Relaxed structures: TaNbRu2

The amount of W in strained TaNbRu2 was varied, by putting it in place of one Ta atom in cells of 32 and 16 atoms. In each cell the atoms and the lattice normal to the strained plane relaxed.

TaNbRu2 (P4/mmm), under -0.8% of biaxial strain in the (001) plane, relaxed in PBEsol (VASP):
{"group": "P4/mmm", "cell": {"a": 3.007, "c": 6.838}, "sites": [["Nb", "1c", 0.5, 0.5, 0], ["Ru", "2g", 0, 0, 0.267], ["Ta", "1d", 0.5, 0.5, 0.5]]}

TaNbRu2 (P4/mmm), under -0.8% of biaxial strain in the (001) plane, relaxed in PBE (GPAW):
{"group": "P4/mmm", "cell": {"a": 3.007, "c": 6.995}, "sites": [["Nb", "1c", 0.5, 0.5, 0], ["Ru", "2g", 0, 0, 0.2664], ["Ta", "1d", 0.5, 0.5, 0.5]]}

TaNbRu2 (P4/mmm), under -0.8% of biaxial strain in the (001) plane, relaxed in revTPSS (VASP):
{"group": "P4/mmm", "cell": {"a": 3.007, "c": 6.88}, "sites": [["Nb", "1c", 0.5, 0.5, 0], ["Ru", "2g", 0, 0, 0.2672], ["Ta", "1d", 0.5, 0.5, 0.5]]}

TaNbRu2 (P4/mmm), under -0.8% of biaxial strain in the (001) plane, relaxed in vdW-DF-C09 (SIESTA):
{"group": "P4/mmm", "cell": {"a": 3.007, "c": 6.874}, "sites": [["Nb", "1c", 0.5, 0.5, 0], ["Ru", "2g", 0, 0, 0.2671], ["Ta", "1d", 0.5, 0.5, 0.5]]}

W substituting for Ta in TaNbRu2 (P4/mmm), under -0.8% of biaxial strain in the (001) plane, 12.5% W, relaxed in PBEsol (VASP):
{"group": "I4/mmm", "cell": {"a": 8.505, "c": 13.688}, "sites": [["Nb", "4d", 0, 0.5, 0.25], ["Nb", "4e", 0, 0, 0.2509], ["Nb", "8f", 0.25, 0.25, 0.25], ["Ru", "16n", 0, 0.2487, 0.1158], ["Ru", "16n", 0, 0.2509, 0.3839], ["Ta", "2b", 0, 0, 0.5], ["Ta", "4c", 0, 0.5, 0], ["Ta", "8h", 0.249, 0.249, 0], ["W", "2a", 0, 0, 0]]}

W substituting for Ta in TaNbRu2 (P4/mmm), under -0.8% of biaxial strain in the (001) plane, 12.5% W, relaxed in vdW-DF-C09 (SIESTA):
{"group": "I4/mmm", "cell": {"a": 8.505, "c": 13.744}, "sites": [["Nb", "4d", 0, 0.5, 0.25], ["Nb", "4e", 0, 0, 0.251], ["Nb", "8f", 0.25, 0.25, 0.25], ["Ru", "16n", 0, 0.2488, 0.116], ["Ru", "16n", 0, 0.2509, 0.3839], ["Ta", "2b", 0, 0, 0.5], ["Ta", "4c", 0, 0.5, 0], ["Ta", "8h", 0.2489, 0.2489, 0], ["W", "2a", 0, 0, 0]]}

W substituting for Ta in TaNbRu2 (P4/mmm), under -0.8% of biaxial strain in the (001) plane, 25% W, relaxed in PBEsol (VASP):
{"group": "I4/mmm", "cell": {"a": 6.014, "c": 13.734}, "sites": [["Nb", "4d", 0, 0.5, 0.25], ["Nb", "4e", 0, 0, 0.2504], ["Ru", "16m", 0.2489, 0.2489, 0.3849], ["Ta", "2a", 0, 0, 0], ["Ta", "4c", 0, 0.5, 0], ["W", "2b", 0, 0, 0.5]]}

W substituting for Ta in TaNbRu2 (P4/mmm), under -0.8% of biaxial strain in the (001) plane, 25% W, relaxed in PBE (GPAW):
{"group": "I4/mmm", "cell": {"a": 6.014, "c": 14.009}, "sites": [["Nb", "4d", 0, 0.5, 0.25], ["Nb", "4e", 0, 0, 0.2504], ["Ru", "16m", 0.2488, 0.2488, 0.3845], ["Ta", "2a", 0, 0, 0], ["Ta", "4c", 0, 0.5, 0], ["W", "2b", 0, 0, 0.5]]}

W substituting for Ta in TaNbRu2 (P4/mmm), under -0.8% of biaxial strain in the (001) plane, 25% W, relaxed in revTPSS (VASP):
{"group": "I4/mmm", "cell": {"a": 6.014, "c": 13.81}, "sites": [["Nb", "4d", 0, 0.5, 0.25], ["Nb", "4e", 0, 0, 0.2504], ["Ru", "16m", 0.2491, 0.2491, 0.3848], ["Ta", "2a", 0, 0, 0], ["Ta", "4c", 0, 0.5, 0], ["W", "2b", 0, 0, 0.5]]}

W substituting for Ta in TaNbRu2 (P4/mmm), under -0.8% of biaxial strain in the (001) plane, 25% W, relaxed in vdW-DF-C09 (SIESTA):
{"group": "I4/mmm", "cell": {"a": 6.014, "c": 13.793}, "sites": [["Nb", "4d", 0, 0.5, 0.25], ["Nb", "4e", 0, 0, 0.2504], ["Ru", "16m", 0.249, 0.249, 0.3848], ["Ta", "2a", 0, 0, 0], ["Ta", "4c", 0, 0.5, 0], ["W", "2b", 0, 0, 0.5]]}
